Crystal record: Cd4SiGeSe8 (Amm2)

This crystal was built from Cd2GeSe4 (I-4) by rearranging the Ge and Cd atoms into a pattern of space group I-42m, then replacing 50% of the Ge by Si in an ordered pattern.

Method
The geometry is from r2SCAN (VASP, 500 eV cutoff) under symmetry constraints. Single-point runs followed with the hybrid HSE06 (VASP). Values from PBEsol (VASP) follow a separate relaxation.

Computing times, on virtual CPUs of a shared Intel Xeon server
Method | k-points | One run
r2SCAN (VASP) | 4×4×3 | not given
PBEsol (VASP) | 4×4×3 | not given
GLLB-SC (GPAW) | 4×4×3 | 3.4 min on 2 CPUs
HSE06 (VASP) | 2×2×2 | not given
HSEsol (VASP) | 2×2×2 | not given
One run is the wall time to compute the 14-atom cell from scratch, at fixed geometry with those k-points, plus any analysis of its bands, orbitals and charges, which differs between methods.

Optical values are for the mean permittivity over polarisations, from direct transitions, broadened by 0.1 eV or more, and lack excitons, local fields and phonons. They have a k-mesh of their own (6×6×4), which can leave them a few per cent off. For HSE06 they come from the transitions of r2SCAN, all moved by the difference between the direct gaps, which can jump by a few tenths of an eV where that gap changes its k-point or its bands. The onset of absorption is not the band gap. In tests on known crystals, it was typically 23% too low in PBEsol and 8% too low in r2SCAN, but 9% too high with the hybrid HSE06.

Structure
The crystal is orthorhombic (Amm2). Its primitive cell in POSCAR format:
Cd4SiGeSe8
1.0
-3.0882 -3.0882 -5.2264
-3.0882 -3.0882 5.2264
-6.1764 6.1764 0
Cd Se Si Ge
4 8 1 1
Direct
0.5016 0.5016 0.998
0.9984 0.9984 0.502
0.9984 0.9984 0.998
0.5016 0.5016 0.502
0.3723 0.6679 0.75
0.868 0.153 0.25
0.8968 0.6032 0.01
0.3935 0.1065 0.5206
0.347 0.632 0.25
0.8321 0.1277 0.75
0.3935 0.1065 0.9794
0.8968 0.6032 0.49
0.4982 0.0018 0.75
0.0018 0.4982 0.25

Stability
At 0 K, the machine-learned potential MACE-MPA-0+D3(BJ) finds no imaginary vibration in a supercell of 56 atoms.

Properties
Band gap (eV): r2SCAN gives 1.83, HSE06 gives 2.38, PBEsol gives 1.38
Formation energy (eV/atom): r2SCAN gives −0.607, PBEsol gives −0.456
Volume per atom (Å³): r2SCAN gives 28.48, PBEsol gives 27.45
Onset of strong absorption (10 per μm), in eV: r2SCAN gives 2.76, HSE06 gives 3.24, PBEsol gives 2.31

In r2SCAN the gap is direct in this ordered cell; the valence edge is mainly Se p; the conduction edge is mainly Cd s, Se s and Se p.